HgP2 (P-3m1)

The starting structure is a calculated one from the Alexandria database (agm003158159).

The geometry is from r2SCAN+rVV10 (our DFT code, 500 eV cutoff) under symmetry constraints. Single-point runs followed with RPA@r2SCAN (VASP). Values from rVV10 (VASP) follow a separate relaxation.

Computing times, on virtual CPUs of a shared AMD EPYC server
Method | k-points | One run
r2SCAN+rVV10 (our DFT code) | 13×13×5 | 23 s on 1 CPU
r2SCAN+rVV10 (VASP) | 13×13×5 | not given
rVV10 (VASP) | 13×13×5 | not given
MS2 (GPAW) | 13×13×5 | not given
HSE06 (VASP) | 14×14×6 | not given
RPA@r2SCAN (VASP) | n/a | not given
One run is the wall time to compute the 3-atom cell from scratch, at fixed geometry with those k-points, plus any analysis of its bands, orbitals and charges, which differs between methods. HSE06 (VASP) takes its exact exchange from every second k-point along each axis. The RPA's time for a cell covers about twenty starts of its program, on the primitive cell and several k-meshes, which count as one run.

Spin-orbit coupling is left out of the properties listed below, though the crystal holds Hg. The formation energy's elemental references include orthorhombic P. The RPA's numerical error is about 5 meV per atom in a crystal with a clear gap and 15 in one without, or at times three times that, so it doesn't resolve smaller differences.

Property | r2SCAN+rVV10 | rVV10 | RPA@r2SCAN
Band gap (eV) | 0.25 | 0.45 | n/a
Formation energy (eV/atom) | 0.043 | 0.019 | 0.029
Volume per atom (Å³) | 22.85 | 24.18 | n/a
Bulk modulus (GPa) | n/a | 32 | n/a
Shear modulus (GPa) | n/a | 14 | n/a

LDA in the program Quantum ESPRESSO disagrees on the volume per atom, giving 20.19 Å³. Local-orbital LDA in the program CP2K disagrees on the volume per atom, giving 20.31 Å³. Local-orbital LDA in the program SIESTA has no result, as its relaxation didn't settle in 14 steps.

At 0 K, r2SCAN+rVV10 finds no imaginary vibration at the zone centre, though LDA in the program Quantum ESPRESSO finds a vibration that is very soft or unstable. In r2SCAN+rVV10 it is unstable against its elements.

{"space_group": "P-3m1 (No. 164)", "abc_angstrom": [3.263, 3.263, 7.434], "angles": [90, 90, 120], "sites": [["P", "2d", 0.3333, 0.6667, 0.4174], ["Hg", "1a", 0, 0, 0]]}